Relaxed structures: Sc2GeSiO7

Shear strain was applied to Sc2GeSiO7 between [010] and [001]. The strain is the decrease of the right angle between them, in hundredths of a radian. Indices refer to the conventional cell of the ordered crystal (Cm). Only the atoms relaxed in the strained cells.

Sc2GeSiO7 (Cm), +1.5% shear strain between [010] and [001], relaxed in PBE (VASP):
11
Lattice="-4.3565 -0.7588 3.2033 4.3456 -0.6935 3.2033 0.0365 4.8634 0" pbc="T T T"
O -1.474 0.636 1.532
O 1.472 0.647 1.547
Ge -0.003 1.619 1.511
O 0.02 3.049 2.546
Sc -1.667 -0.727 3.202
Sc 1.686 4.137 3.199
O 0.003 0.582 3.78
O -1.329 2.712 4.917
O 1.381 2.719 4.922
Si 0.025 1.761 4.956
O 0.021 0.899 6.326

Sc2GeSiO7 (Cm), +3% shear strain between [010] and [001], relaxed in PBE (VASP):
11
Lattice="-4.3619 -0.7914 3.2033 4.3401 -0.6609 3.2033 0.073 4.8634 0" pbc="T T T"
O -1.474 0.63 1.524
Ge -0.005 1.62 1.511
O 1.47 0.653 1.554
O 0.042 3.049 2.546
Sc -1.675 -0.727 3.204
Sc 1.715 4.137 3.198
O 0.006 0.582 3.78
O -1.303 2.71 4.914
O 1.406 2.722 4.925
Si 0.05 1.761 4.956
O 0.039 0.9 6.327

Sc2GeSiO7 (Cm), +4.5% shear strain between [010] and [001], relaxed in PBE (VASP):
11
Lattice="-4.3674 -0.8241 3.2033 4.3347 -0.6283 3.2033 0.1094 4.8634 0" pbc="T T T"
O -1.475 0.624 1.516
Ge -0.009 1.62 1.511
O 1.468 0.657 1.563
O 0.06 3.049 2.546
Sc -1.685 -0.726 3.205
Sc 1.742 4.138 3.197
O 0.008 0.582 3.781
O -1.277 2.706 4.913
O 1.432 2.726 4.926
Si 0.076 1.761 4.956
O 0.066 0.898 6.326
